Relaxed structures: BiSbSeTe2

In a sheet of BiSbSeTe2, every Bi atom was replaced by As or In. Each began in the structure of BiSbSeTe2, and the atoms and the in-plane lattice relaxed within its symmetry.

A sheet of AsSbSeTe2, relaxed in PBE:
10
Lattice="4.1055 0 0 0 7.1243 0 0 0 19.6542" pbc="T T F"
Te 2.053 1.08 6.397
Te 0 4.83 6.365
As 0 7.079 7.981
Sb 2.053 3.554 8.143
Se 2.053 6.033 9.763
Se 0 2.277 9.891
Sb 0 4.755 11.511
As 2.053 1.23 11.673
Te 0 0.105 13.257
Te 2.053 3.479 13.289

A sheet of InSbSeTe2, relaxed in PBE:
10
Lattice="4.1946 0 0 0 7.3519 0 0 0 19.9156" pbc="T T F"
Te 2.097 1.204 6.506
Te 0 4.889 6.49
Sb 2.097 3.607 8.098
In 0 0.023 8.225
Se 2.097 6.319 9.899
Se 0 2.256 10.016
In 2.097 1.2 11.691
Sb 0 4.969 11.817
Te 0 0.019 13.409
Te 2.097 3.686 13.426

A sheet of InSbSeTe2, held on the lattice of BiSbSeTe2, relaxed in PBE:
10
Lattice="4.2856 0 0 0 7.4405 0 0 0 20.1515" pbc="T T F"
Te 2.143 1.257 6.672
Te 0 4.949 6.691
In 0 0.041 8.348
Sb 2.143 3.657 8.269
Se 2.143 6.438 10.042
Se 0 2.24 10.11
In 2.143 1.197 11.803
Sb 0 5.021 11.882
Te 2.143 3.729 13.46
Te 0 7.422 13.479
